Computed properties of Na8Tl2Cl7FBr2 (Pm)

This crystal was built from Na4TlCl4Br (R-3m; itself made from NaCl by substitution) by replacing 12.5% of the Cl by F in an ordered pattern.

Structure relaxed by PBEsol in the program VASP. Also run on that structure: the hybrid HSE06@PBE (GPAW).

Computing times, on virtual CPUs of a shared server
Method | k-points | One run
PBEsol (VASP) | 5×3×1 | not given
HSE06@PBE (GPAW) | 3×2×1 | 1.7 min on 6 CPUs
One run is the wall time to compute the 20-atom cell from scratch, at fixed geometry with those k-points, plus any analysis of its bands, orbitals and charges, which differs between methods.

The HSE06@PBE k-mesh misses a band edge, which was reached by a step of 0.61 eV along the PBEsol bands. Spin-orbit coupling is left out of the properties listed below, though the crystal holds Tl. The formation energy's elemental references include the Br2 molecule.

The crystal is monoclinic (Pm). Its primitive cell in POSCAR format:
Na8Tl2Cl7FBr2
1.0
4.0119 0 0
0 -6.9519 0.0118
0 2.3459 -16.8302
Na F Cl Br Tl
8 1 7 2 2
Direct
0 0.0723 0.2971
0.5 0.6266 0.3018
0 0.9063 0.7099
0.5 0.3937 0.7052
0 0.2994 0.8986
0.5 0.7967 0.8975
0 0.6986 0.1076
0.5 0.2092 0.111
0 0.8109 0.3698
0.5 0.2923 0.3855
0 0.1993 0.6003
0.5 0.7059 0.6237
0.5 0.1026 0.8019
0 0.5951 0.8021
0.5 0.9004 0.1998
0 0.4059 0.2067
0 0.0013 0.0029
0.5 0.4999 0.0026
0.5 0.9576 0.4783
0 0.5259 0.4978

Property | PBEsol | HSE06@PBE
Band gap (eV) | 3.08 | 4.17
Formation energy (eV/atom) | −1.687 | n/a
Volume per atom (Å³) | 23.46 | n/a
Harmonic-mean electron mass (m_e) | 1.099 | n/a

In PBEsol the gap is indirect; the valence edge is mainly Br p.

At 0 K, the machine-learned potential PET-MAD-S 1.6 finds a vibration that is very soft or unstable. Its PBEsol energy of mixing from Na4TlCl4Br and Na4TlF4Br in the R-3m structure is +9 meV/atom.